Relaxed structures: Pd6GeBi

Biaxial strain was applied to Pd6GeBi in the (0001) plane. Positive strain is tensile. Indices refer to the conventional cell of the ordered crystal (R-3m). The atoms and the rest of the lattice relaxed, so that the only stress is the imposed one.

Pd6GeBi (R-3m), relaxed in r2SCAN (VASP):
{"group": "R-3m", "cell": {"a": 4.508, "c": 22.069}, "sites": [["Bi", "3a", 0, 0, 0], ["Ge", "3b", 0, 0, 0.5], ["Pd", "6c", 0, 0, 0.1331], ["Pd", "6c", 0, 0, 0.2547], ["Pd", "6c", 0, 0, 0.3872]]}

Pd6GeBi (R-3m), relaxed in PBE (VASP):
{"group": "R-3m", "cell": {"a": 4.55, "c": 22.255}, "sites": [["Bi", "3a", 0, 0, 0], ["Ge", "3b", 0, 0, 0.5], ["Pd", "6c", 0, 0, 0.133], ["Pd", "6c", 0, 0, 0.2547], ["Pd", "6c", 0, 0, 0.3874]]}

Pd6GeBi (R-3m), -1.5% biaxial strain in the (0001) plane, relaxed in r2SCAN (VASP):
{"group": "R-3m", "cell": {"a": 4.441, "c": 22.451}, "sites": [["Bi", "3a", 0, 0, 0], ["Ge", "3b", 0, 0, 0.5], ["Pd", "6c", 0, 0, 0.1336], ["Pd", "6c", 0, 0, 0.2535], ["Pd", "6c", 0, 0, 0.3863]]}

Pd6GeBi (R-3m), -1.5% biaxial strain in the (0001) plane, relaxed in PBE (VASP):
{"group": "R-3m", "cell": {"a": 4.481, "c": 22.61}, "sites": [["Bi", "3a", 0, 0, 0], ["Ge", "3b", 0, 0, 0.5], ["Pd", "6c", 0, 0, 0.1335], ["Pd", "6c", 0, 0, 0.2535], ["Pd", "6c", 0, 0, 0.3867]]}

Pd6GeBi (R-3m), +1.5% biaxial strain in the (0001) plane, relaxed in r2SCAN (VASP):
{"group": "R-3m", "cell": {"a": 4.576, "c": 21.778}, "sites": [["Bi", "3a", 0, 0, 0], ["Ge", "3b", 0, 0, 0.5], ["Pd", "6c", 0, 0, 0.1326], ["Pd", "6c", 0, 0, 0.2555], ["Pd", "6c", 0, 0, 0.3877]]}

Pd6GeBi (R-3m), +1.5% biaxial strain in the (0001) plane, relaxed in PBE (VASP):
{"group": "R-3m", "cell": {"a": 4.618, "c": 21.979}, "sites": [["Bi", "3a", 0, 0, 0], ["Ge", "3b", 0, 0, 0.5], ["Pd", "6c", 0, 0, 0.1325], ["Pd", "6c", 0, 0, 0.2554], ["Pd", "6c", 0, 0, 0.3878]]}

Pd6GeBi (R-3m), +3% biaxial strain in the (0001) plane, relaxed in r2SCAN (VASP):
{"group": "R-3m", "cell": {"a": 4.644, "c": 21.542}, "sites": [["Bi", "3a", 0, 0, 0], ["Ge", "3b", 0, 0, 0.5], ["Pd", "6c", 0, 0, 0.132], ["Pd", "6c", 0, 0, 0.256], ["Pd", "6c", 0, 0, 0.388]]}

Pd6GeBi (R-3m), +3% biaxial strain in the (0001) plane, relaxed in PBE (VASP):
{"group": "R-3m", "cell": {"a": 4.686, "c": 21.756}, "sites": [["Bi", "3a", 0, 0, 0], ["Ge", "3b", 0, 0, 0.5], ["Pd", "6c", 0, 0, 0.132], ["Pd", "6c", 0, 0, 0.256], ["Pd", "6c", 0, 0, 0.388]]}

Pd6GeBi (R-3m), +3% biaxial strain in the (0001) plane, other dimensions held, relaxed in r2SCAN (VASP):
{"group": "R-3m", "cell": {"a": 4.644, "c": 22.071}, "sites": [["Bi", "3a", 0, 0, 0], ["Ge", "3b", 0, 0, 0.5], ["Pd", "6c", 0, 0, 0.1334], ["Pd", "6c", 0, 0, 0.2563], ["Pd", "6c", 0, 0, 0.3893]]}

Pd6GeBi (R-3m), +3% biaxial strain in the (0001) plane, other dimensions held, relaxed in PBE (VASP):
{"group": "R-3m", "cell": {"a": 4.686, "c": 22.255}, "sites": [["Bi", "3a", 0, 0, 0], ["Ge", "3b", 0, 0, 0.5], ["Pd", "6c", 0, 0, 0.133], ["Pd", "6c", 0, 0, 0.256], ["Pd", "6c", 0, 0, 0.3892]]}
